Relaxed structures: Ti2BrI5

In Ti2BrI5, one I atom in 20 (site 3 of 3) was replaced by Cl or Te. All runs used one cell of 32 atoms, in which the atoms and the lattice relaxed.

Ti2BrI5 (Amm2), spin-polarized, relaxed in r2SCAN+D3(BJ):
{"group": "Amm2", "cell": {"a": 6.607, "b": 12.368, "c": 6.996}, "sites": [["Br", "2b", 0.5, 0, 0.7093], ["I", "2a", 0, 0, 0.3145], ["I", "4d", 0, 0.1555, 0.8293], ["I", "4e", 0.5, 0.1568, 0.1646], ["Ti", "4c", 0.2524, 0, 0.9958]]}

Ti2BrI5 (Amm2), spin-polarized, relaxed in rVV10 (doubtful):
{"group": "Amm2", "cell": {"a": 6.382, "b": 12.377, "c": 6.977}, "sites": [["Br", "2b", 0.5, 0, 0.6934], ["I", "2a", 0, 0, 0.3205], ["I", "4d", 0, 0.1567, 0.8294], ["I", "4e", 0.5, 0.1662, 0.1664], ["Ti", "4c", 0.273, 0, 0.9989]]}

Ti2BrI5 (Amm2), spin-polarized, relaxed in HSE06+D3(BJ):
{"group": "Amm2", "cell": {"a": 6.558, "b": 12.024, "c": 6.787}, "sites": [["Br", "2b", 0.5, 0, 0.701], ["I", "2a", 0, 0, 0.3213], ["I", "4d", 0, 0.1594, 0.8258], ["I", "4e", 0.5, 0.1601, 0.1696], ["Ti", "4c", 0.2523, 0, 0.995]]}

Cl substituting for I (site 3 of 3) in Ti2BrI5 (Amm2), 1 in 20, spin-polarized, relaxed in r2SCAN+D3(BJ):
32
Lattice="6.5756 0.0076 6.9889 6.5756 -0.0076 -6.9889 0 12.3454 0.0134" pbc="T T T"
I 6.571 1.922 -5.801
I 6.577 10.416 -5.779
I 6.637 6.227 -5.702
Ti 4.928 6.214 -3.486
Ti 8.272 6.163 -3.457
I 6.562 4.273 -2.307
I 6.626 8.122 -2.327
I 6.562 0 -2.205
Br 3.288 6.232 -1.483
Br 9.863 6.107 -1.418
I 3.288 1.934 -1.163
I 9.863 1.938 -1.16
I 9.863 10.408 -1.168
I 3.288 10.372 -1.086
Ti 8.229 12.343 0.032
Ti 11.498 12.343 0.032
Ti 1.666 12.343 0.051
Ti 4.91 12.343 0.051
I 6.581 1.929 1.188
I 6.574 10.424 1.21
I 6.515 6.234 1.286
Br 3.288 0.019 2.048
Br 9.863 12.337 2.036
I 3.288 4.204 2.345
I 9.863 4.291 2.311
I 9.863 8.158 2.328
Cl 3.288 7.762 2.599
Ti 4.879 6.171 3.532
Ti 8.223 6.222 3.503
I 6.589 4.281 4.682
I 6.525 8.13 4.662
I 6.589 0.008 4.784

Cl substituting for I (site 3 of 3) in Ti2BrI5 (Amm2), 1 in 20, spin-polarized, relaxed in rVV10 (doubtful):
32
Lattice="6.3568 0.0188 6.9668 6.3568 -0.0188 -6.9668 0 12.3412 0.0332" pbc="T T T"
I 6.354 1.924 -5.782
I 6.417 6.235 -5.71
I 6.359 10.381 -5.737
Ti 4.624 6.194 -3.479
Ti 8.126 6.158 -3.454
I 6.339 4.245 -2.293
I 6.404 8.131 -2.319
I 6.339 12.33 -2.207
Br 3.178 6.238 -1.349
Br 9.535 6.15 -1.296
I 3.178 2.042 -1.173
I 9.535 2.042 -1.172
I 9.535 10.287 -1.168
I 3.178 10.232 -1.051
Ti 1.736 12.331 0.049
Ti 4.621 12.331 0.049
Ti 8.082 12.329 0.035
Ti 10.989 12.329 0.035
I 6.36 1.943 1.185
I 6.355 10.399 1.23
I 6.297 6.254 1.257
Br 3.178 0.013 2.151
Br 9.535 12.337 2.161
I 3.178 4.111 2.318
I 9.535 4.186 2.267
I 9.535 8.273 2.331
Cl 3.178 7.906 2.58
Ti 4.588 6.177 3.513
Ti 8.09 6.213 3.488
I 6.31 8.15 4.648
I 6.374 4.263 4.674
I 6.375 12.349 4.76

Te substituting for I (site 3 of 3) in Ti2BrI5 (Amm2), 1 in 20, spin-polarized, relaxed in r2SCAN+D3(BJ):
32
Lattice="6.5321 -0.0034 7.0052 6.5321 0.0034 -7.0052 0 12.3742 -0.006" pbc="T T T"
I 6.532 1.931 -5.808
I 6.531 10.445 -5.808
I 6.581 6.192 -5.722
Ti 8.336 6.325 -3.554
Ti 4.956 6.139 -3.46
I 6.567 4.26 -2.331
I 6.579 8.122 -2.311
I 6.53 12.369 -2.216
Br 3.266 6.143 -1.482
Br 9.798 6.133 -1.454
I 9.798 1.939 -1.152
I 9.798 10.418 -1.156
I 3.266 1.942 -1.145
I 3.266 10.416 -1.148
Ti 1.646 12.369 0.027
Ti 4.886 12.369 0.027
Ti 8.177 12.369 0.024
Ti 11.42 12.369 0.024
I 6.533 1.928 1.197
I 6.533 10.441 1.198
I 6.483 6.189 1.283
Br 3.266 0 2.047
Br 9.798 12.365 2.036
I 3.266 4.218 2.385
I 9.798 4.212 2.396
I 9.798 8.099 2.385
Te 3.266 8.208 2.363
Ti 8.108 6.136 3.546
Ti 4.729 6.322 3.451
I 6.498 4.257 4.674
I 6.485 8.119 4.694
I 6.534 12.365 4.789

Te substituting for I (site 3 of 3) in Ti2BrI5 (Amm2), 1 in 20, spin-polarized, relaxed in rVV10 (doubtful):
32
Lattice="6.393 -0.005 6.9692 6.393 0.005 -6.9692 0 12.3449 -0.0088" pbc="T T T"
I 6.391 1.939 -5.774
I 6.429 6.179 -5.764
I 6.392 10.411 -5.781
Ti 4.861 6.171 -3.495
Ti 8.156 6.245 -3.501
I 6.389 4.215 -2.292
I 6.421 8.15 -2.282
I 6.391 12.345 -2.236
Br 3.196 6.196 -1.452
Br 9.589 6.082 -1.353
I 3.196 2.054 -1.152
I 3.196 10.282 -1.15
I 9.589 10.288 -1.172
I 9.589 2.047 -1.147
Ti 1.749 12.343 0.006
Ti 4.644 12.343 0.006
Ti 8.14 12.338 0.008
Ti 11.039 12.338 0.008
I 6.395 1.934 1.196
I 6.357 6.174 1.205
I 6.394 10.406 1.188
Br 3.196 12.337 2.136
Br 9.589 12.338 2.136
I 9.589 4.184 2.324
Te 3.196 8.183 2.345
I 9.589 8.161 2.319
I 3.196 4.11 2.366
Ti 4.63 6.24 3.468
Ti 7.925 6.166 3.474
I 6.397 4.21 4.678
I 6.365 8.145 4.687
I 6.395 12.34 4.734
